Relaxed structures: W3Ti4MoSi8

In W3Ti4MoSi8, every Ti atom was replaced by Zr or Hf. Each began in the structure of W3Ti4MoSi8, and the atoms and the lattice relaxed within its symmetry.

W3Ti4MoSi8 (Pm), unstable to distortion according to a learned potential, relaxed in PBEsol (GPAW):
{"group": "Pm", "cell": {"a": 5.982, "b": 3.941, "c": 9.661, "beta": 90.06}, "sites": [["Mo", "1a", 0.6779, 0, 0.1767], ["Si", "1a", 0.04, 0, 0.8266], ["Si", "1a", 0.0457, 0, 0.3203], ["Si", "1a", 0.5452, 0, 0.4241], ["Si", "1a", 0.5504, 0, 0.928], ["Si", "1b", 0.4511, 0.5, 0.0737], ["Si", "1b", 0.4566, 0.5, 0.5746], ["Si", "1b", 0.9535, 0.5, 0.6793], ["Si", "1b", 0.9574, 0.5, 0.1731], ["Ti", "1a", 0.1753, 0, 0.572], ["Ti", "1a", 0.674, 0, 0.6841], ["Ti", "1b", 0.3243, 0.5, 0.317], ["Ti", "1b", 0.8258, 0.5, 0.4291], ["W", "1a", 0.1769, 0, 0.0685], ["W", "1b", 0.3232, 0.5, 0.8225], ["W", "1b", 0.8226, 0.5, 0.9303]]}

W3Ti4MoSi8 (Pm), unstable to distortion according to a learned potential, relaxed in LDA (our DFT code):
{"group": "Pm", "cell": {"a": 5.942, "b": 3.902, "c": 9.587, "beta": 90.08}, "sites": [["Mo", "1a", 0.6777, 0, 0.1771], ["Si", "1a", 0.0399, 0, 0.8263], ["Si", "1a", 0.046, 0, 0.321], ["Si", "1a", 0.545, 0, 0.4243], ["Si", "1a", 0.5506, 0, 0.9277], ["Si", "1b", 0.4509, 0.5, 0.074], ["Si", "1b", 0.4567, 0.5, 0.5744], ["Si", "1b", 0.9533, 0.5, 0.6787], ["Si", "1b", 0.9575, 0.5, 0.1734], ["Ti", "1a", 0.1758, 0, 0.5721], ["Ti", "1a", 0.6742, 0, 0.6839], ["Ti", "1b", 0.3241, 0.5, 0.3171], ["Ti", "1b", 0.8253, 0.5, 0.429], ["W", "1a", 0.177, 0, 0.0688], ["W", "1b", 0.3234, 0.5, 0.8221], ["W", "1b", 0.8225, 0.5, 0.9301]]}

W3Zr4MoSi8 (Pm), relaxed in LDA (our DFT code):
{"group": "Pm", "cell": {"a": 6.64, "b": 3.699, "c": 9.971, "beta": 91.35}, "sites": [["Mo", "1a", 0.657, 0, 0.189], ["Si", "1a", 0.0279, 0, 0.3013], ["Si", "1a", 0.0538, 0, 0.8394], ["Si", "1a", 0.5426, 0, 0.4269], ["Si", "1a", 0.5431, 0, 0.9349], ["Si", "1b", 0.4579, 0.5, 0.5721], ["Si", "1b", 0.4582, 0.5, 0.0665], ["Si", "1b", 0.9456, 0.5, 0.1603], ["Si", "1b", 0.9712, 0.5, 0.6984], ["W", "1a", 0.2021, 0, 0.0618], ["W", "1b", 0.3429, 0.5, 0.8106], ["W", "1b", 0.7986, 0.5, 0.9371], ["Zr", "1a", 0.1761, 0, 0.5669], ["Zr", "1a", 0.682, 0, 0.694], ["Zr", "1b", 0.3164, 0.5, 0.3066], ["Zr", "1b", 0.8246, 0.5, 0.4342]]}

W3Zr4MoSi8 (Pm), relaxed in r2SCAN (our DFT code):
{"group": "Pm", "cell": {"a": 6.763, "b": 3.717, "c": 10.075, "beta": 91.43}, "sites": [["Mo", "1a", 0.6549, 0, 0.1897], ["Si", "1a", 0.0259, 0, 0.2989], ["Si", "1a", 0.0548, 0, 0.84], ["Si", "1a", 0.5417, 0, 0.4278], ["Si", "1a", 0.5426, 0, 0.9355], ["Si", "1b", 0.458, 0.5, 0.0654], ["Si", "1b", 0.4587, 0.5, 0.5717], ["Si", "1b", 0.9451, 0.5, 0.1595], ["Si", "1b", 0.9736, 0.5, 0.701], ["W", "1a", 0.2034, 0, 0.0604], ["W", "1b", 0.3448, 0.5, 0.8098], ["W", "1b", 0.7969, 0.5, 0.9384], ["Zr", "1a", 0.1766, 0, 0.5665], ["Zr", "1a", 0.6835, 0, 0.6946], ["Zr", "1b", 0.3151, 0.5, 0.306], ["Zr", "1b", 0.8243, 0.5, 0.4347]]}

W3Hf4MoSi8 (Pm), relaxed in LDA (our DFT code):
{"group": "Pm", "cell": {"a": 6.233, "b": 3.921, "c": 9.833, "beta": 90.33}, "sites": [["Hf", "1a", 0.1738, 0, 0.5699], ["Hf", "1a", 0.6762, 0, 0.6892], ["Hf", "1b", 0.3225, 0.5, 0.3116], ["Hf", "1b", 0.8271, 0.5, 0.4313], ["Mo", "1a", 0.6724, 0, 0.1783], ["Si", "1a", 0.0363, 0, 0.307], ["Si", "1a", 0.0452, 0, 0.8358], ["Si", "1a", 0.5462, 0, 0.422], ["Si", "1a", 0.5509, 0, 0.935], ["Si", "1b", 0.4508, 0.5, 0.0664], ["Si", "1b", 0.4552, 0.5, 0.5768], ["Si", "1b", 0.9524, 0.5, 0.1641], ["Si", "1b", 0.963, 0.5, 0.6928], ["W", "1a", 0.1873, 0, 0.0666], ["W", "1b", 0.3285, 0.5, 0.821], ["W", "1b", 0.8121, 0.5, 0.9322]]}

W3Hf4MoSi8 (Pm), relaxed in r2SCAN (our DFT code) (doubtful: it relaxed to a cell whose proportions differ from the given one's by over 8%):
{"group": "Pm", "cell": {"a": 6.685, "b": 3.712, "c": 9.991, "beta": 91.4}, "sites": [["Hf", "1a", 0.1758, 0, 0.5653], ["Hf", "1a", 0.6834, 0, 0.6931], ["Hf", "1b", 0.315, 0.5, 0.3075], ["Hf", "1b", 0.8252, 0.5, 0.4358], ["Mo", "1a", 0.6554, 0, 0.1916], ["Si", "1a", 0.0274, 0, 0.3024], ["Si", "1a", 0.0538, 0, 0.8385], ["Si", "1a", 0.5415, 0, 0.428], ["Si", "1a", 0.5427, 0, 0.9349], ["Si", "1b", 0.4581, 0.5, 0.0661], ["Si", "1b", 0.4591, 0.5, 0.5712], ["Si", "1b", 0.9459, 0.5, 0.1612], ["Si", "1b", 0.9719, 0.5, 0.6975], ["W", "1a", 0.2021, 0, 0.0619], ["W", "1b", 0.3443, 0.5, 0.8081], ["W", "1b", 0.7985, 0.5, 0.9369]]}

W3Hf4MoSi8 (Pm), held on the lattice of W3Ti4MoSi8, relaxed in PBEsol (GPAW):
{"group": "Pm", "cell": {"a": 5.983, "b": 3.941, "c": 9.661, "beta": 90.06}, "sites": [["Hf", "1a", 0.1715, 0, 0.5697], ["Hf", "1a", 0.6727, 0, 0.6868], ["Hf", "1b", 0.3259, 0.5, 0.314], ["Hf", "1b", 0.8292, 0.5, 0.4312], ["Mo", "1a", 0.677, 0, 0.1748], ["Si", "1a", 0.039, 0, 0.3091], ["Si", "1a", 0.044, 0, 0.8335], ["Si", "1a", 0.5482, 0, 0.4207], ["Si", "1a", 0.5484, 0, 0.9333], ["Si", "1b", 0.4532, 0.5, 0.5779], ["Si", "1b", 0.4534, 0.5, 0.0684], ["Si", "1b", 0.9539, 0.5, 0.1663], ["Si", "1b", 0.9599, 0.5, 0.6906], ["W", "1a", 0.18, 0, 0.0674], ["W", "1b", 0.324, 0.5, 0.8247], ["W", "1b", 0.8196, 0.5, 0.9317]]}

W3Hf4MoSi8 (Pm), held on the lattice of W3Ti4MoSi8, relaxed in LDA (our DFT code):
{"group": "Pm", "cell": {"a": 5.941, "b": 3.903, "c": 9.587, "beta": 90.07}, "sites": [["Hf", "1a", 0.1719, 0, 0.5697], ["Hf", "1a", 0.6727, 0, 0.6866], ["Hf", "1b", 0.3259, 0.5, 0.3141], ["Hf", "1b", 0.8287, 0.5, 0.4312], ["Mo", "1a", 0.6772, 0, 0.1749], ["Si", "1a", 0.0396, 0, 0.3099], ["Si", "1a", 0.0437, 0, 0.8332], ["Si", "1a", 0.5482, 0, 0.4209], ["Si", "1a", 0.5486, 0, 0.9328], ["Si", "1b", 0.4531, 0.5, 0.0687], ["Si", "1b", 0.4532, 0.5, 0.5778], ["Si", "1b", 0.9543, 0.5, 0.1667], ["Si", "1b", 0.9594, 0.5, 0.6899], ["W", "1a", 0.18, 0, 0.0675], ["W", "1b", 0.3238, 0.5, 0.8244], ["W", "1b", 0.8197, 0.5, 0.9316]]}

W3Hf4MoSi8 (Pm), held on the lattice of W3Ti4MoSi8, relaxed in r2SCAN (our DFT code):
{"group": "Pm", "cell": {"a": 6.046, "b": 3.923, "c": 9.678, "beta": 90.08}, "sites": [["Hf", "1a", 0.172, 0, 0.5696], ["Hf", "1a", 0.6736, 0, 0.6877], ["Hf", "1b", 0.3251, 0.5, 0.3131], ["Hf", "1b", 0.8288, 0.5, 0.4314], ["Mo", "1a", 0.6759, 0, 0.1763], ["Si", "1a", 0.038, 0, 0.3078], ["Si", "1a", 0.0433, 0, 0.8337], ["Si", "1a", 0.5471, 0, 0.4223], ["Si", "1a", 0.5493, 0, 0.9344], ["Si", "1b", 0.4524, 0.5, 0.0671], ["Si", "1b", 0.4543, 0.5, 0.5765], ["Si", "1b", 0.9544, 0.5, 0.1662], ["Si", "1b", 0.9612, 0.5, 0.6919], ["W", "1a", 0.1816, 0, 0.0669], ["W", "1b", 0.325, 0.5, 0.8231], ["W", "1b", 0.8179, 0.5, 0.9321]]}
